Relaxed structures from a DFT study of interstitial As in HfZrO4 (Cmmm)

They can include metastable forms and reference structures, such as a clean host or a free molecule. Learned potentials proposed many of the starting structures, and made any amorphous part.

A periodic cell (AsHf12O48Zr12, charge +1), relaxed in DD-RSH-CAM:
73
Lattice="6.855 -6.8707 0 -6.855 -6.8707 0 0 0 -9.7154" pbc="T T T"
Hf 0.092 -13.633 -9.709
O -1.388 -10.3 -9.662
O -2.026 -6.893 -9.673
Hf 0.103 -6.776 -9.698
Hf -3.484 -3.519 -9.699
O -1.352 -3.482 -9.709
Hf 3.361 -3.492 -9.683
O 0.14 -12.328 -8.098
Zr 0.045 -10.216 -8.098
O -3.446 -9.013 -8.097
O 3.419 -9.022 -8.102
O 0.068 -8.121 -8.098
Zr -3.422 -6.922 -8.098
Zr 3.514 -6.933 -8.094
O 0.048 -5.463 -8.099
O -3.477 -4.832 -8.1
O 3.352 -4.79 -8.099
Zr -0.069 -3.35 -8.098
O -0.001 -1.221 -8.097
Hf 0.092 -13.63 -6.485
O -1.389 -10.301 -6.534
O -4.696 -6.965 -6.47
O -2.026 -6.893 -6.522
Hf 0.103 -6.774 -6.497
O 2.16 -6.819 -6.474
O 4.852 -6.706 -6.479
Hf -3.483 -3.519 -6.497
O -1.352 -3.482 -6.486
Hf 3.361 -3.497 -6.512
O 1.279 -3.357 -6.476
O 1.268 -10.237 -6.435
O 3.567 -8.879 -5.248
Zr -0.207 -10.161 -4.895
O -3.433 -9.046 -4.852
O -0.041 -8.106 -4.88
Zr -3.245 -7.045 -4.929
O -3.56 -4.932 -4.945
O 3.366 -4.77 -4.892
Zr -0.026 -3.369 -4.899
O -0.022 -1.226 -4.886
Zr 3.516 -6.885 -4.834
O -0.022 -5.457 -4.847
O 0.323 -12.261 -4.73
O -1.458 -10.274 -3.241
O 1.074 -10.037 -3.24
As 3.796 -9.266 -3.235
O -2.05 -6.874 -3.24
Hf 6.833 -6.877 -3.239
O -4.66 -6.789 -3.24
Hf 0.063 -6.784 -3.24
O 2.107 -6.751 -3.239
O 4.888 -6.446 -3.238
Hf -4.569 -4.696 -3.24
Hf 3.331 -3.555 -3.241
O 1.256 -3.397 -3.24
O -1.355 -3.073 -3.239
O 0.324 -12.261 -1.751
Zr -0.208 -10.161 -1.587
O -3.432 -9.045 -1.629
O -0.042 -8.107 -1.601
Zr -3.246 -7.044 -1.551
Zr 3.515 -6.878 -1.64
O -0.021 -5.457 -1.633
O 3.365 -4.768 -1.587
Zr -0.025 -3.369 -1.58
O -0.021 -1.226 -1.594
O -3.558 -4.931 -1.536
O 3.579 -8.884 -1.249
O 1.27 -10.234 -0.047
O -4.695 -6.967 -0.011
O 2.161 -6.824 -0.006
O 4.851 -6.708 -0.001
O 1.28 -3.355 -0.003

A periodic cell (AsHf12O48Zr12, net moment 1 μB), relaxed in DD-RSH-CAM:
73
Lattice="6.855 -6.8707 0 -6.855 -6.8707 0 0 0 -9.7154" pbc="T T T"
O -1.339 -10.272 -9.687
Hf 3.451 -10.164 -9.656
O 4.741 -6.982 -9.661
O 2.103 -6.866 -9.714
Hf 0.005 -6.838 -9.692
O -1.317 -3.39 -9.699
O 1.331 -3.425 -9.699
Hf 3.41 -3.436 -9.676
Hf -0.01 -0.105 -9.672
O 1.356 -10.03 -9.596
O -4.729 -7.242 -9.545
O 0.043 -12.412 -8.148
Zr 0.02 -10.274 -8.093
O -0.046 -8.157 -8.07
Zr -3.406 -6.898 -8.083
Zr 3.421 -6.87 -8.073
O 0.004 -5.52 -8.1
O -3.455 -4.763 -8.15
O 3.423 -4.782 -8.108
Zr 0.01 -3.429 -8.07
O -3.345 -9.024 -8.042
O 3.48 -8.976 -8.006
O -0.061 -1.332 -8.022
Hf 0.01 -13.669 -6.473
Hf -3.387 -10.334 -6.466
O -1.311 -10.345 -6.47
O 1.342 -10.318 -6.472
Hf -0.016 -6.852 -6.468
O 2.083 -6.87 -6.47
O -4.75 -6.849 -6.465
O -2.086 -6.839 -6.462
O 4.757 -6.781 -6.468
Hf -3.421 -3.524 -6.468
O -1.326 -3.518 -6.469
O 1.343 -3.439 -6.468
Zr 0.024 -10.276 -4.853
O -3.365 -9.02 -4.882
O 3.481 -8.977 -4.928
O -0.05 -8.156 -4.871
Zr 3.409 -6.873 -4.864
Zr 0.006 -3.433 -4.866
O -0.061 -1.334 -4.918
O 0.038 -12.411 -4.793
Zr -3.406 -6.896 -4.839
O 0.005 -5.521 -4.836
O -3.458 -4.761 -4.785
O 3.424 -4.785 -4.828
O -4.746 -7.185 -3.371
O -1.341 -10.275 -3.259
Hf 3.44 -10.167 -3.277
O 1.348 -10.008 -3.349
O 4.734 -6.98 -3.277
Hf 3.408 -3.447 -3.257
Hf -0.032 -0.107 -3.277
O -2.107 -6.867 -3.194
O 2.099 -6.867 -3.222
Hf 0.001 -6.843 -3.245
O -1.321 -3.389 -3.238
O 1.33 -3.428 -3.238
O -0.46 -12.519 -1.614
As 1.49 -12.069 -1.593
Zr -0.143 -10.139 -1.62
O -3.379 -9.029 -1.614
O 3.456 -8.942 -1.61
O -0.028 -8.131 -1.609
Zr -3.462 -7.007 -1.598
Zr 3.472 -6.832 -1.608
O 0.009 -5.522 -1.612
O 3.435 -4.763 -1.607
O -3.393 -4.702 -1.609
Zr -0.008 -3.453 -1.612
O 0.032 -1.361 -1.615
O -2.103 -6.861 -0.02

A periodic cell (AsHf12O48Zr12, charge -1), relaxed in DD-RSH-CAM:
73
Lattice="6.855 -6.8707 0 -6.855 -6.8707 0 0 0 -9.7154" pbc="T T T"
O -1.358 -10.276 -9.662
Hf 3.383 -10.154 -9.664
Hf 0.081 -6.818 -9.696
O -1.352 -3.43 -9.698
O 1.318 -3.424 -9.7
Hf 3.378 -3.427 -9.67
Hf 0.037 -0.049 -9.699
O 1.334 -9.945 -9.618
O -4.671 -7.255 -9.577
O 4.774 -7.071 -9.555
O -3.481 -4.765 -8.16
O 0.051 -12.401 -8.115
Zr 0.035 -10.279 -8.091
O -0.036 -8.145 -8.068
Zr -3.385 -6.893 -8.099
Zr 3.404 -6.881 -8.077
O 0.036 -5.511 -8.099
O 3.425 -4.782 -8.113
Zr 0 -3.41 -8.076
O -3.343 -9.024 -8.035
O 3.441 -8.998 -7.998
O 0.003 -1.339 -8.024
Hf 0.018 -13.693 -6.468
Hf -3.38 -10.346 -6.468
O -1.303 -10.323 -6.469
O 1.341 -10.311 -6.468
O 2.08 -6.877 -6.467
O -4.72 -6.844 -6.468
O -2.068 -6.82 -6.468
Hf -0.007 -6.84 -6.468
O 4.767 -6.801 -6.468
Hf -3.428 -3.543 -6.467
O -1.336 -3.511 -6.469
O 1.343 -3.449 -6.468
O -3.341 -9.024 -4.902
O 3.443 -8.998 -4.939
O -0.039 -8.145 -4.87
Zr 3.405 -6.88 -4.858
Zr 0 -3.411 -4.861
O 0.003 -1.34 -4.913
O 0.05 -12.401 -4.82
Zr 0.034 -10.28 -4.843
Zr -3.382 -6.893 -4.834
O 0.037 -5.512 -4.837
O -3.481 -4.765 -4.775
O 3.427 -4.781 -4.821
O -4.67 -7.262 -3.359
O 4.774 -7.073 -3.379
O -1.358 -10.274 -3.271
Hf 3.382 -10.152 -3.27
O 1.333 -9.943 -3.319
Hf 3.379 -3.424 -3.266
O -2.074 -6.833 -3.184
Hf 0.082 -6.822 -3.241
O 2.166 -6.848 -3.196
O -1.352 -3.429 -3.238
O 1.318 -3.422 -3.237
Hf 0.035 -0.053 -3.237
O -0.835 -12.706 -1.61
As 1.226 -12.12 -1.617
Zr -0.225 -10.086 -1.608
O -3.315 -9.027 -1.609
O 3.537 -8.94 -1.609
O -0.028 -8.104 -1.609
Zr -3.458 -6.997 -1.609
Zr 3.763 -6.775 -1.609
O 0.034 -5.512 -1.611
O -3.677 -4.743 -1.611
O 3.433 -4.742 -1.611
Zr -0.052 -3.436 -1.611
O 0.052 -1.393 -1.609
O -2.074 -6.834 -0.036
O 2.167 -6.845 -0.025

A periodic cell (AsHf12O48Zr12, charge -2, net moment 1 μB), relaxed in DD-RSH-CAM:
73
Lattice="6.855 -6.8707 0 -6.855 -6.8707 0 0 0 -9.7154" pbc="T T T"
O -1.344 -10.277 -9.672
Hf 3.417 -10.176 -9.694
Hf 0.071 -6.837 -9.696
O -1.319 -3.377 -9.66
O 1.322 -3.424 -9.71
Hf 3.383 -3.393 -9.688
Hf -0.019 -0.045 -9.713
O 1.347 -9.958 -9.616
O -4.693 -7.251 -9.564
O 4.747 -7.11 -9.514
O -3.473 -4.768 -8.158
O 0.03 -12.395 -8.115
Zr 0.048 -10.283 -8.095
O -0.031 -8.151 -8.064
Zr -3.414 -6.897 -8.102
Zr 3.369 -6.891 -8.077
O 0.027 -5.514 -8.103
O 3.432 -4.778 -8.126
Zr 0.023 -3.399 -8.075
O -3.345 -9.026 -8.027
O 3.437 -9 -7.99
O 0.008 -1.336 -8.014
Hf -0.008 -13.694 -6.469
O -1.296 -10.327 -6.469
O 1.347 -10.326 -6.467
O 2.053 -6.871 -6.467
O -4.743 -6.833 -6.467
O -2.083 -6.829 -6.468
Hf -0.038 -6.836 -6.468
O 4.745 -6.792 -6.468
Hf -3.412 -3.527 -6.466
O -1.319 -3.515 -6.468
O 1.362 -3.458 -6.467
Hf 3.488 -3.495 -6.468
O -3.342 -9.026 -4.911
O 3.438 -9.001 -4.941
O -0.035 -8.151 -4.872
Zr 3.368 -6.891 -4.858
Zr 0.021 -3.4 -4.861
O 0.006 -1.337 -4.926
O 0.029 -12.396 -4.823
Zr 0.045 -10.285 -4.842
Zr -3.415 -6.899 -4.833
O 0.028 -5.514 -4.833
O -3.475 -4.769 -4.775
O 3.432 -4.777 -4.809
O -4.693 -7.262 -3.373
O 4.747 -7.109 -3.42
O -1.345 -10.276 -3.263
O 1.343 -9.952 -3.321
O -1.321 -3.378 -3.275
Hf 3.413 -10.179 -3.24
O -2.073 -6.847 -3.212
Hf 0.071 -6.84 -3.239
O 2.144 -6.831 -3.199
O 1.321 -3.424 -3.227
Hf 3.382 -3.391 -3.248
Hf -0.022 -0.05 -3.226
As 1.273 -12.205 -1.62
Zr -0.182 -10.139 -1.611
O -3.333 -8.99 -1.609
O 3.51 -8.903 -1.61
O -0.013 -8.131 -1.609
Zr -3.433 -6.898 -1.61
Zr 3.79 -6.755 -1.609
O 5.817 -5.906 -1.61
O 0.007 -5.522 -1.61
O 3.391 -4.718 -1.611
O -3.214 -4.65 -1.605
Zr -0.076 -3.446 -1.61
O 0.023 -1.404 -1.61
O -2.072 -6.849 -0.007
O 2.145 -6.83 -0.021

A periodic cell (AsHf12O48Zr12, charge -3), relaxed in DD-RSH-CAM:
73
Lattice="6.855 -6.8707 0 -6.855 -6.8707 0 0 0 -9.7154" pbc="T T T"
Hf -3.36 -10.272 -9.701
Hf 6.783 -6.903 -9.703
O -1.287 -10.268 -9.636
O 4.709 -6.905 -9.637
O -2.172 -6.806 -9.646
O -1.26 -3.497 -9.646
O 0.055 -12.413 -8.087
Zr 0.075 -10.299 -8.087
O 3.412 -8.994 -8.086
O -3.433 -8.943 -8.086
O 0.011 -8.18 -8.087
Zr 3.347 -6.875 -8.087
Zr -3.537 -6.832 -8.087
O 0.027 -5.533 -8.087
O -3.458 -4.77 -8.087
O 3.367 -4.762 -8.086
Zr 0.104 -3.471 -8.087
O 0.001 -1.36 -8.087
Hf -3.36 -10.272 -6.471
O -1.287 -10.269 -6.536
Hf -0.059 -6.865 -6.459
O 4.708 -6.906 -6.536
Hf 6.782 -6.903 -6.471
O -2.172 -6.807 -6.527
O -1.26 -3.497 -6.527
Hf -3.373 -3.438 -6.456
O 1.373 -10.242 -6.412
O -4.799 -6.892 -6.427
O 2.051 -6.934 -6.411
O 1.368 -3.41 -6.427
O -0.19 -12.372 -5.037
O 3.851 -9.037 -4.971
O -0.423 -8.135 -4.97
O 3.609 -4.803 -5.036
Zr -3.411 -7.002 -4.86
O -0.01 -5.5 -4.866
O -3.422 -4.803 -4.865
Zr -0.019 -3.302 -4.861
Zr -0.01 -10.24 -4.804
O -3.449 -9.045 -4.821
Zr 3.433 -6.935 -4.802
O 0.018 -1.259 -4.821
Hf 0.101 -13.308 -3.229
O 1.035 -11.263 -3.23
O -1.406 -10.35 -3.229
As 1.712 -8.591 -3.227
O -4.742 -6.903 -3.229
O -2.129 -6.793 -3.229
O 4.827 -6.822 -3.228
Hf -0.072 -6.716 -3.23
O 2.379 -5.916 -3.228
Hf 3.322 -3.866 -3.228
Hf -3.352 -3.587 -3.228
O -1.3 -3.509 -3.228
O 1.311 -3.4 -3.229
Zr -0.011 -10.241 -1.654
Zr 3.433 -6.935 -1.654
O -3.45 -9.045 -1.636
Zr -3.41 -7.002 -1.597
O -0.009 -5.5 -1.592
O -3.422 -4.803 -1.593
Zr -0.019 -3.302 -1.596
O 0.018 -1.259 -1.637
O 3.849 -9.038 -1.487
O -0.427 -8.136 -1.487
O -0.188 -12.371 -1.42
O 3.61 -4.802 -1.421
O 1.373 -10.241 -0.045
O -4.8 -6.893 -0.031
Hf -0.059 -6.865 -0.001
O 2.05 -6.933 -0.046
Hf -3.373 -3.438 0.001
O 1.368 -3.41 -0.03

A periodic cell (AsHf12O48Zr12, charge -4, net moment 1 μB), relaxed in DD-RSH-CAM:
73
Lattice="6.855 -6.8707 0 -6.855 -6.8707 0 0 0 -9.7154" pbc="T T T"
Hf -3.354 -10.287 -9.71
Hf -0.047 -6.855 -9.712
Hf 6.776 -6.889 -9.71
Hf -3.383 -3.449 -9.709
O -1.301 -10.252 -9.639
O 4.724 -6.922 -9.639
O -2.17 -6.814 -9.638
O -1.262 -3.488 -9.639
O 0.053 -12.408 -8.087
Zr 0.056 -10.294 -8.086
O -3.453 -8.953 -8.087
O 3.427 -9.002 -8.086
O -0.005 -8.173 -8.087
Zr 3.367 -6.88 -8.086
Zr -3.545 -6.85 -8.087
O 0.03 -5.519 -8.087
O -3.462 -4.784 -8.086
O 3.37 -4.766 -8.086
Zr 0.113 -3.454 -8.086
O 0.022 -1.351 -8.087
Hf -3.353 -10.286 -6.463
O -1.301 -10.253 -6.534
Hf -0.048 -6.854 -6.464
O 4.724 -6.922 -6.534
Hf 6.776 -6.888 -6.463
O -2.169 -6.815 -6.534
O -1.262 -3.489 -6.534
Hf -3.384 -3.448 -6.462
O 1.378 -10.227 -6.439
O -4.791 -6.905 -6.418
O 2.045 -6.948 -6.438
O 1.359 -3.397 -6.418
O -0.148 -12.354 -5.038
O 3.844 -9.06 -4.97
O -0.416 -8.113 -4.971
O 3.571 -4.821 -5.037
Zr -3.392 -7.008 -4.853
O -0.013 -5.482 -4.877
O -3.42 -4.82 -4.875
Zr -0.041 -3.295 -4.854
Zr 0.022 -10.206 -4.77
O -3.44 -9.055 -4.812
Zr 3.402 -6.969 -4.767
O 0.01 -1.248 -4.813
Hf 0.102 -13.286 -3.229
O 1.108 -11.263 -3.228
O -1.422 -10.424 -3.229
As 1.709 -8.592 -3.228
O -4.728 -6.915 -3.228
O -2.109 -6.782 -3.23
Hf -0.024 -6.7 -3.231
O 4.847 -6.744 -3.228
O 2.308 -5.913 -3.229
Hf 3.321 -3.888 -3.229
Hf -3.403 -3.603 -3.227
O -1.321 -3.52 -3.229
O 1.297 -3.388 -3.229
Zr 0.019 -10.207 -1.687
Zr 3.4 -6.97 -1.69
O -3.441 -9.055 -1.645
Zr -3.389 -7.009 -1.604
O -0.013 -5.483 -1.582
O -3.419 -4.821 -1.581
Zr -0.04 -3.295 -1.604
O 0.009 -1.248 -1.645
O 3.84 -9.062 -1.488
O -0.422 -8.114 -1.487
O -0.149 -12.353 -1.419
O 3.57 -4.82 -1.421
O 1.378 -10.227 -0.02
O -4.791 -6.907 -0.04
O 2.044 -6.947 -0.018
O 1.359 -3.398 -0.039

A periodic cell (AsHf12O48Zr12, charge -5), relaxed in HSE06:
73
Lattice="6.855 -6.8707 0 -6.855 -6.8707 0 0 0 -9.7154" pbc="T T T"
O -1.301 -10.249 -9.648
O 4.746 -6.936 -9.648
O -2.156 -6.816 -9.639
O -1.253 -3.496 -9.64
O 0.068 -12.409 -8.097
Zr 0.059 -10.293 -8.097
O -3.455 -8.964 -8.097
O 3.458 -9.013 -8.096
O -0.012 -8.172 -8.098
Zr -3.545 -6.866 -8.097
Zr 3.386 -6.893 -8.097
O 0.038 -5.516 -8.098
O -3.448 -4.798 -8.096
O 3.378 -4.777 -8.097
Zr 0.135 -3.448 -8.097
O 0.045 -1.351 -8.097
O -2.156 -6.819 -6.553
O -1.253 -3.498 -6.555
Hf -3.335 -10.298 -6.466
O -1.301 -10.248 -6.545
O 1.402 -10.219 -6.471
O 2.044 -6.967 -6.468
O 4.746 -6.936 -6.545
Hf 6.781 -6.886 -6.466
Hf -0.027 -6.849 -6.474
Hf -3.385 -3.464 -6.47
O -4.784 -6.913 -6.42
O 1.374 -3.399 -6.42
O -0.12 -12.336 -5.057
O 3.568 -4.849 -5.058
O 3.87 -9.07 -4.984
O -0.418 -8.113 -4.985
Zr -3.369 -7.019 -4.862
O -0.006 -5.473 -4.891
O -3.403 -4.841 -4.889
Zr -0.044 -3.294 -4.862
O -3.428 -9.07 -4.81
O 0.02 -1.244 -4.811
Zr 0.056 -10.175 -4.746
Zr 3.394 -7.008 -4.747
Hf 0.117 -13.264 -3.239
O 1.181 -11.275 -3.238
O -1.432 -10.469 -3.24
As 1.722 -8.592 -3.238
O -4.714 -6.939 -3.238
O -2.081 -6.794 -3.241
Hf 0.02 -6.717 -3.241
O 4.877 -6.716 -3.238
O 2.264 -5.91 -3.241
Hf 3.328 -3.921 -3.24
Hf -3.428 -3.598 -3.238
O -1.329 -3.521 -3.239
O 1.304 -3.375 -3.24
Zr 0.051 -10.178 -1.731
O -3.429 -9.07 -1.668
Zr 3.39 -7.009 -1.732
O 0.019 -1.245 -1.668
Zr -3.363 -7.02 -1.617
O -0.007 -5.474 -1.59
O -3.403 -4.841 -1.588
Zr -0.042 -3.295 -1.617
O 3.865 -9.072 -1.494
O -0.426 -8.115 -1.495
O -0.122 -12.336 -1.42
O 3.566 -4.849 -1.421
O -4.783 -6.915 -0.059
O 1.374 -3.401 -0.059
Hf -3.336 -10.299 -0.012
O 1.402 -10.218 -0.011
O 2.044 -6.966 -0.007
Hf -0.024 -6.851 -0.009
Hf 6.781 -6.887 -0.012
Hf -3.383 -3.465 -0.005

A periodic cell (AsHf12O48Zr12, charge -5), relaxed in DD-RSH-CAM with forces of up to 0.20 eV/Å left:
73
Lattice="6.855 -6.8707 0 -6.855 -6.8707 0 0 0 -9.7154" pbc="T T T"
O -1.304 -10.254 -9.647
O 4.749 -6.932 -9.647
O -2.155 -6.821 -9.642
O -1.254 -3.491 -9.644
O 0.061 -12.407 -8.097
Zr 0.052 -10.288 -8.096
O -3.455 -8.966 -8.098
O 3.455 -9.017 -8.097
O -0.01 -8.168 -8.098
Zr -3.533 -6.869 -8.098
Zr 3.394 -6.898 -8.097
O 0.04 -5.513 -8.099
O -3.449 -4.801 -8.095
O 3.385 -4.778 -8.097
Zr 0.123 -3.445 -8.097
O 0.046 -1.349 -8.097
O -1.254 -3.491 -6.551
Hf -3.34 -10.302 -6.47
O -1.303 -10.253 -6.546
O 1.392 -10.229 -6.477
O 2.054 -6.956 -6.473
O 4.749 -6.931 -6.546
Hf 6.785 -6.882 -6.469
O -2.156 -6.826 -6.549
Hf -0.022 -6.847 -6.476
Hf -3.389 -3.464 -6.471
O -4.775 -6.916 -6.43
O 1.365 -3.397 -6.43
O -0.108 -12.351 -5.047
O 3.854 -9.073 -4.995
O -0.401 -8.108 -4.995
O 3.557 -4.833 -5.048
Zr -3.372 -7.015 -4.864
O -0.012 -5.474 -4.893
O -3.398 -4.839 -4.89
Zr -0.042 -3.299 -4.864
O -3.428 -9.066 -4.824
O 0.02 -1.248 -4.824
Zr 0.056 -10.18 -4.742
Zr 3.396 -7.001 -4.744
Hf 0.119 -13.283 -3.239
O 1.174 -11.273 -3.236
O -1.428 -10.476 -3.24
As 1.724 -8.594 -3.236
O -4.706 -6.929 -3.238
O -2.094 -6.8 -3.242
Hf 0.018 -6.713 -3.242
O 4.874 -6.709 -3.239
O 2.271 -5.912 -3.242
Hf 3.327 -3.902 -3.24
Hf -3.428 -3.601 -3.238
O -1.316 -3.514 -3.239
O 1.296 -3.385 -3.24
Zr 0.048 -10.185 -1.733
O -3.428 -9.066 -1.654
Zr 3.392 -7.004 -1.736
O 0.018 -1.249 -1.654
Zr -3.363 -7.017 -1.614
O -0.013 -5.475 -1.589
O -3.397 -4.84 -1.587
Zr -0.041 -3.299 -1.615
O 3.85 -9.077 -1.482
O -0.414 -8.111 -1.484
O -0.112 -12.352 -1.431
O 3.554 -4.834 -1.432
Hf -3.341 -10.303 -0.009
O 1.391 -10.23 -0.005
O 2.054 -6.955 -0.001
O -4.774 -6.918 -0.05
Hf 6.786 -6.884 -0.009
Hf -0.019 -6.85 -0.008
Hf -3.388 -3.467 -0.003
O 1.365 -3.399 -0.049

A periodic cell (AsHf12O48Zr12, charge +4, atomic moments summing to 0.9 μB), relaxed in r2SCAN:
73
Lattice="6.855 -6.8707 0 -6.855 -6.8707 0 0 0 -9.7154" pbc="T T T"
Hf -0.058 -13.605 -9.675
Hf 3.351 -10.267 -9.673
O -2.05 -6.91 -9.691
Hf 0.051 -6.946 -9.703
Hf 3.553 -3.631 -9.68
O -1.417 -3.425 -9.567
O -3.453 -9.058 -8.18
O 0.081 -5.511 -8.179
O -3.489 -4.819 -8.156
O 0.03 -1.302 -8.161
O 0.03 -12.401 -8.087
Zr 0.035 -10.271 -8.09
O 3.399 -9.035 -8.07
O 0.011 -8.184 -8.079
Zr -3.462 -6.947 -8.124
Zr 3.402 -6.942 -8.098
O 3.36 -4.81 -8.088
Zr 0.047 -3.388 -8.096
Hf -3.413 -10.292 -6.504
O -1.337 -10.31 -6.504
O 1.365 -10.334 -6.504
O -4.775 -6.951 -6.504
O -2.111 -6.88 -6.504
O 2.065 -6.89 -6.504
O 4.77 -6.91 -6.504
Hf -0.012 -6.777 -6.504
Hf -3.407 -3.567 -6.503
O -1.287 -3.45 -6.504
O 1.366 -3.39 -6.505
Hf -0.005 -0.038 -6.504
O 0.029 -12.401 -4.921
Zr 0.034 -10.272 -4.918
O 3.399 -9.034 -4.936
O 0.01 -8.183 -4.928
Zr -3.462 -6.946 -4.883
Zr 3.402 -6.942 -4.909
O -3.488 -4.82 -4.85
O 3.36 -4.809 -4.919
Zr 0.047 -3.388 -4.914
O -3.452 -9.058 -4.828
O 0.084 -5.511 -4.829
O 0.031 -1.303 -4.848
O -1.416 -3.425 -3.441
Hf -0.058 -13.605 -3.334
O -1.329 -10.367 -3.291
Hf 3.351 -10.266 -3.335
O -2.05 -6.909 -3.317
Hf 0.051 -6.946 -3.304
O 4.772 -6.852 -3.293
Hf 3.554 -3.631 -3.326
O 1.331 -10.332 -3.241
O 2.096 -6.945 -3.247
O -4.777 -6.971 -3.124
O 1.325 -3.214 -2.967
O -0.021 -12.428 -1.647
Zr -0.007 -10.302 -1.646
O -3.355 -9.046 -1.646
O 3.496 -9.024 -1.646
O -0.03 -8.224 -1.646
Zr 3.449 -6.932 -1.646
Zr -3.177 -6.701 -1.646
O -0.068 -5.608 -1.646
O 3.435 -4.813 -1.646
O -3.032 -4.681 -1.647
Zr -0.628 -3.724 -1.647
As 1.618 -1.941 -1.646
O -0.162 -1.413 -1.646
O 1.326 -3.213 -0.324
O -4.776 -6.967 -0.168
O 1.332 -10.333 -0.052
O -1.329 -10.368 -0.002
O 2.097 -6.946 -0.044
O 4.771 -6.852 0

A periodic cell (AsHf12O48Zr12, charge +4, atomic moments summing to 0.9 μB), relaxed in r2SCAN:
73
Lattice="6.855 -6.8707 0 -6.855 -6.8707 0 0 0 -9.7154" pbc="T T T"
O 1.349 -3.349 -9.61
O -4.755 -7.094 -9.442
O -0.011 -12.364 -8.123
Zr -0.022 -10.243 -8.123
O 3.455 -8.952 -8.123
O -3.27 -8.89 -8.123
As -5.044 -8.356 -8.124
O -0.07 -8.151 -8.123
Zr 3.432 -6.875 -8.123
Zr -2.8 -6.579 -8.123
O -0.386 -5.624 -8.122
O -3.364 -4.697 -8.124
O 3.449 -4.748 -8.123
Zr -0.243 -3.604 -8.123
O -0.072 -1.257 -8.123
O -4.754 -7.093 -6.806
O 1.349 -3.345 -6.635
O -1.344 -10.322 -6.476
O 1.329 -10.232 -6.521
Hf 3.377 -10.23 -6.464
O 2.098 -6.844 -6.526
O 4.754 -6.813 -6.478
O -1.377 -3.397 -6.455
Hf -0.129 -13.545 -6.44
Hf 0.077 -6.909 -6.433
Hf 3.484 -3.572 -6.434
O -2.011 -6.879 -6.329
O 0.068 -12.366 -4.85
Zr 0.024 -10.233 -4.855
O -3.458 -9.002 -4.92
Zr -3.472 -6.918 -4.856
O 0.057 -5.487 -4.917
O -3.511 -4.796 -4.94
Zr 0.033 -3.36 -4.883
O 0.026 -1.248 -4.941
O 3.419 -8.993 -4.841
O 0.028 -8.143 -4.833
Zr 3.394 -6.907 -4.845
O 3.4 -4.778 -4.848
Hf -3.422 -10.271 -3.265
O -1.345 -10.268 -3.264
O 1.364 -10.286 -3.266
O -4.791 -6.914 -3.264
O -2.141 -6.857 -3.265
O 4.769 -6.865 -3.264
O 2.06 -6.843 -3.266
Hf -0.02 -6.74 -3.265
Hf -3.416 -3.528 -3.266
O -1.32 -3.428 -3.265
O 1.349 -3.356 -3.266
Hf -0.013 -0.013 -3.265
O 0.07 -12.366 -1.68
Zr 0.026 -10.234 -1.675
O 3.417 -8.994 -1.69
O 0.028 -8.143 -1.698
Zr -3.471 -6.918 -1.674
Zr 3.393 -6.907 -1.687
O 3.398 -4.777 -1.682
O -3.458 -9.003 -1.61
O 0.061 -5.488 -1.615
O -3.508 -4.796 -1.591
Zr 0.034 -3.361 -1.647
O 0.026 -1.248 -1.59
O -2.01 -6.88 -0.2
Hf -0.13 -13.545 -0.09
O -1.343 -10.322 -0.055
Hf 3.377 -10.23 -0.067
Hf 0.077 -6.909 -0.098
O 4.753 -6.811 -0.053
Hf 3.485 -3.573 -0.097
O -1.376 -3.396 -0.077
O 1.33 -10.231 -0.009
O 2.097 -6.845 -0.005

A periodic cell (AsHf12O48Zr12, charge +2, atomic moments summing to 0.7 μB), relaxed in r2SCAN:
73
Lattice="6.855 -6.8707 0 -6.855 -6.8707 0 0 0 -9.7154" pbc="T T T"
O 1.3 -10.3 -9.679
Hf 3.408 -10.306 -9.689
Hf -3.542 -10.103 -9.703
Hf -0.055 -6.907 -9.707
O 4.931 -6.726 -9.677
O 1.278 -3.34 -9.7
Hf 0.151 -0.192 -9.668
O 1.984 -7.069 -9.478
O 3.355 -4.71 -8.184
O 0.094 -12.479 -8.141
Zr -0.111 -10.406 -8.121
O 3.493 -8.96 -8.126
O -3.388 -8.937 -8.058
O -0.171 -8.281 -8.127
Zr -3.379 -6.815 -8.084
Zr 3.484 -6.82 -8.124
O -0.022 -5.607 -8.108
O -3.484 -4.721 -8.111
Zr -0.085 -3.519 -8.099
O -0.007 -1.392 -8.065
O -1.418 -10.47 -6.502
O 1.248 -10.291 -6.505
Hf 3.347 -10.232 -6.505
Hf 0.04 -6.981 -6.506
Hf -6.826 -6.873 -6.504
O -4.745 -6.868 -6.507
O 2.11 -6.891 -6.501
O -2.054 -6.799 -6.501
O 4.809 -6.804 -6.501
O -1.414 -3.486 -6.502
O 1.286 -3.49 -6.505
Hf 3.35 -3.485 -6.503
O 0.099 -12.48 -4.867
Zr -0.105 -10.408 -4.888
O 3.491 -8.96 -4.884
O -3.388 -8.937 -4.95
O -0.166 -8.282 -4.879
Zr -3.388 -6.815 -4.925
Zr 3.485 -6.82 -4.893
O -0.009 -5.609 -4.895
O -3.487 -4.721 -4.898
Zr -0.081 -3.52 -4.908
O -0.002 -1.393 -4.945
O 3.349 -4.712 -4.82
O 1.992 -7.091 -3.504
O 1.3 -10.3 -3.328
Hf 3.409 -10.307 -3.322
Hf -3.542 -10.1 -3.303
O -4.711 -6.905 -3.278
Hf -0.064 -6.909 -3.304
O -2.092 -6.797 -3.272
O 4.932 -6.73 -3.336
O 1.279 -3.335 -3.305
Hf 0.151 -0.197 -3.34
O -1.39 -3.468 -3.235
O -1.45 -10.606 -3.098
As 2.609 -7.255 -1.659
Zr 4.772 -5.611 -1.65
O 0.022 -12.502 -1.647
Zr 0.154 -10.254 -1.646
O 3.178 -8.974 -1.649
O -3.405 -8.862 -1.644
O -0.135 -8.249 -1.646
Zr -3.39 -6.771 -1.645
O 0.055 -5.599 -1.648
O -3.498 -4.691 -1.647
O 3.128 -4.516 -1.647
Zr -0.01 -3.504 -1.646
O 0.005 -1.377 -1.645
O -1.449 -10.604 -0.194
O -1.391 -3.468 -0.06
O -4.711 -6.901 -0.013
O -2.09 -6.795 -0.022
